Crystal record: Y2Tl5In (I4/mmm)

Y2Tl5In was modelled from YAl3 (Pm-3m) by replacing 16.7% of the Al by In in an ordered pattern, then replacing Al by Tl.

The DFT code relaxed the cell in PBE, with the DFT code's soft PAW datasets, plane waves to 420 eV, Gaussian smearing of 0.1 eV. A copy was also relaxed with the machine-learned potential MACE-MPA-0.

Computing times, on virtual CPUs of a shared Intel Xeon (Granite Rapids) server
Method | k-points | One run
PBE | 8×8×8 | 98 s on 1 CPU
MACE-MPA-0 | n/a | under 1 s on 1 CPU
One run is the wall time to compute the 8-atom cell from scratch, at fixed geometry with those k-points, plus any analysis of its bands, orbitals and charges, which differs between methods.

The density of states is a broadened average over interpolated bands, and can be 20% or more from the value at the Fermi level itself.

The crystal is tetragonal (I4/mmm). Its primitive cell in extended XYZ format, in Å:
8
Lattice="4.7443 0 4.7693 0 4.7693 4.7693 0 -4.7693 4.7693" pbc="T T T"
In 0 2.385 2.385
Tl 0 -2.385 2.385
Tl 2.372 -2.385 4.769
Tl 2.372 2.385 4.769
Tl 2.372 0 2.385
Tl 2.372 0 7.154
Y 0 0 0
Y 0 0 4.769

Property | Method and value
Formation energy (eV/atom) | PBE gives −0.261, MACE-MPA-0 gives −0.283
Volume per atom (Å³) | PBE gives 26.98, MACE-MPA-0 gives 26.94
Bulk modulus (GPa) | PBE gives 48, MACE-MPA-0 gives 50
Density of states at E_F (states/eV per atom) | PBE gives 0.49
Shear modulus (GPa) | PBE gives 16, MACE-MPA-0 gives 23
Debye temperature from elasticity (K) | PBE gives 139, MACE-MPA-0 gives 167

It has no band gap in PBE, and the states at the Fermi level are mainly Y d and Tl p. With 11×11×11 k-points in place of 8×8×8, PBE gives a density of states at E_F of 0.53 states/eV per atom.

At 0 K, MACE-MPA-0 finds no imaginary vibration in a supercell of 64 atoms.